Computed properties of MgCuAgZn6 (Cm)

This crystal was built from MgAu2Zn6 (C2/m) by replacing Au by Cu, then replacing 50% of the Cu by Ag in an ordered pattern.

We optimised the atoms and lattice with plane-wave PBEsol in our DFT code, keeping the symmetry. We then ran the hybrid HSE06 (our DFT code) and the hybrid HISS (our DFT code) on the result. For comparison we relaxed it with the machine-learned potential PET-OMat-S.

Computing times, on virtual CPUs of a shared AMD EPYC server
Method | k-points | One run
PBEsol (our DFT code) | 10×10×5 | 2.3 min on 1 CPU
r2SCAN (GPAW) | 10×10×5 | not given
MS-PBEl (VASP) | 10×10×5 | not given
HISS (our DFT code) | 10×10×5 | 1.7 min on 12 CPUs
HSE06 (our DFT code) | 10×10×5 | 87 s on 12 CPUs
PET-OMat-S | n/a | under 1 s on 1 CPU
One run is the wall time to compute the 9-atom cell from scratch, at fixed geometry with those k-points, plus any analysis of its bands, orbitals and charges, which differs between methods.

PBEsol: This metal's shear constants change too much with the k-mesh or smearing to give. HSE06 tends to make a metal's bands too wide and its moments too large, so a GGA is often nearer to measurement. HISS tends to make a metal's bands too wide and its moments too large, so a GGA is often nearer to measurement. HISS is a doubly range-separated hybrid on PBE, with exact exchange only at middle range. The density of states is a broadened average over interpolated bands, and can be 20% or more from the value at the Fermi level itself.

Formation energy (eV/atom): PBEsol gives −0.032, PET-OMat-S gives −0.043
Volume per atom (Å³): PBEsol gives 14.37, PET-OMat-S gives 15.30
Bulk modulus (GPa): PET-OMat-S gives 73
Density of states within 0.4 eV of E_F (states/eV per atom): PBEsol gives 0.28, HSE06 gives 0.22, HISS gives 0.21

It has no band gap in PBEsol. It has none in HISS or HSE06 either.

At 0 K, PET-OMat-S finds no imaginary vibration in a supercell of 72 atoms.

data_MgCuAgZn6
_symmetry_space_group_name_H-M 'Cm'
_symmetry_Int_Tables_number 8
_cell_length_a 8.652
_cell_length_b 3.762
_cell_length_c 8.357
_cell_angle_alpha 90
_cell_angle_beta 107.96
_cell_angle_gamma 90
loop_
_atom_site_label
_atom_site_fract_x
_atom_site_fract_y
_atom_site_fract_z
Mg1 0.9982 0 0.0055
Zn1 0.9915 0 0.6553
Zn2 0.0034 0 0.3374
Zn3 0.6779 0 0.2247
Zn4 0.3243 0 0.7666
Zn5 0.6647 0 0.5512
Zn6 0.3315 0 0.4399
Ag1 0.6635 0 0.8858
Cu1 0.345 0 0.1335